Relaxed structures: NbNi3

Films of NbNi3 with (100) faces were cut to different thicknesses. Each has the bulk's composition, and bare surfaces. The in-plane lattice was held at the bulk's, and all atoms relaxed.

NbNi3 (Pmmn), relaxed in PBEsol (GPAW):
{"group": "Pmmn", "origin": 2, "cell": {"a": 4.195, "b": 5.046, "c": 4.495}, "sites": [["Nb", "2b", 0.25, 0.75, 0.3483], ["Ni", "2a", 0.25, 0.25, 0.3174], ["Ni", "4e", 0.25, 0.5008, 0.8408]]}

The (100) surface of NbNi3 (Pmmn), 4.2 Å film, relaxed in PBEsol (GPAW):
8
Lattice="5.0464 0 0 0 4.4949 0 0 0 15.097" pbc="T T F"
Ni 2.523 1.503 6.51
Ni 1.318 3.747 6.541
Ni 3.728 3.747 6.541
Nb 0 1.584 6.593
Nb 2.523 2.911 8.504
Ni 1.205 0.748 8.556
Ni 3.841 0.748 8.556
Ni 0 2.992 8.587

The (100) surface of NbNi3 (Pmmn), 6.3 Å film, relaxed in PBEsol (GPAW):
12
Lattice="5.0464 0 0 0 4.4949 0 0 0 17.194" pbc="T T F"
Ni 2.523 1.486 6.519
Nb 0 1.542 6.572
Ni 1.314 3.749 6.558
Ni 3.733 3.749 6.558
Ni 1.251 0.751 8.597
Ni 3.795 0.751 8.597
Nb 2.523 2.937 8.597
Ni 0 3.039 8.597
Nb 0 1.542 10.622
Ni 1.314 3.749 10.636
Ni 3.733 3.749 10.636
Ni 2.523 1.486 10.675

The (100) surface of NbNi3 (Pmmn), 8.4 Å film, relaxed in PBEsol (GPAW):
16
Lattice="5.0464 0 0 0 4.4949 0 0 0 19.291" pbc="T T F"
Ni 2.523 1.491 6.521
Nb 0 1.572 6.568
Ni 1.313 3.76 6.551
Ni 3.733 3.76 6.551
Ni 1.255 0.731 8.599
Ni 3.791 0.731 8.599
Nb 2.523 2.931 8.588
Ni 0 3.048 8.584
Ni 2.523 1.447 10.707
Nb 0 1.564 10.703
Ni 1.268 3.764 10.692
Ni 3.778 3.764 10.692
Ni 1.21 0.735 12.74
Ni 3.836 0.735 12.74
Nb 2.523 2.923 12.723
Ni 0 3.004 12.77
